Computed properties of Na3LiCa4Tl4Sn4 (P-43m)

Na3LiCa4Tl4Sn4 was derived from NaCaTlSn (F-43m) by replacing 25% of the Na by Li in an ordered pattern.

r2SCAN: meta-GGA DFT (our DFT code), gave the structure
HSE06: hybrid DFT (our DFT code), relaxed for itself
PBEsol: plane-wave DFT (our DFT code), relaxed for itself
PET-MAD-S 1.6: machine-learned potential, relaxed for itself

Computing times, on virtual CPUs of a shared AMD EPYC server
Method | k-points | One run
r2SCAN (our DFT code) | 4×4×4 | 62 s on 1 CPU
r2SCAN (VASP) | 4×4×4 | not given
PBEsol (our DFT code) | 4×4×4 | 36 s on 1 CPU
r2SCAN+D3(BJ)-ATM (our DFT code) | 4×4×4 | 50 s on 1 CPU
TASK (VASP) | 4×4×4 | not given
sX-LDA (VASP) | 2×2×2 | not given
HSE06 (our DFT code) | 2×2×2 | 40 s on 2 CPUs
PET-MAD-S 1.6 | n/a | under 1 s on 1 CPU
One run is the wall time to compute the 16-atom cell from scratch, at fixed geometry with those k-points, plus any analysis of its bands, orbitals and charges, which differs between methods. Semilocal runs correct the energies, forces and stresses of HSE06 (our DFT code) for a coarse k-mesh, and a single run's time leaves them out.

Spin-orbit coupling is left out of the properties listed below, though the crystal holds Tl. The HSE06 k-mesh is coarse, which can put its gap about 0.1 eV off.

Band gap (eV): r2SCAN gives 0.23, HSE06 gives 0.31, PBEsol gives 0.09
Formation energy (eV/atom): r2SCAN gives −0.440, HSE06 gives −0.382, PBEsol gives −0.416, PET-MAD-S 1.6 gives −0.435
Volume per atom (Å³): r2SCAN gives 27.23, HSE06 gives 27.64, PBEsol gives 26.36, PET-MAD-S 1.6 gives 26.93
Bulk modulus (GPa): PBEsol gives 32
Harmonic-mean hole mass (m_e): HSE06 gives 0.10
Shear modulus (GPa): PBEsol gives 23
Debye temperature from elasticity (K): PBEsol gives 217

At 0 K, PBEsol finds a vibration that is very soft or unstable. Its r2SCAN energy of mixing from NaCaTlSn and LiCaTlSn in the F-43m structure is −3 meV/atom.

Cubic, P-43m (No. 215), with a = 7.581 Å
Li 1a (0, 0, 0)
Na 3c (0, 1/2, 1/2)
Ca 1b (1/2, 1/2, 1/2), 3d (0, 0, 1/2)
Sn 4e (0.238, 0.238, 0.762)
Tl 4e (0.232, 0.232, 0.232)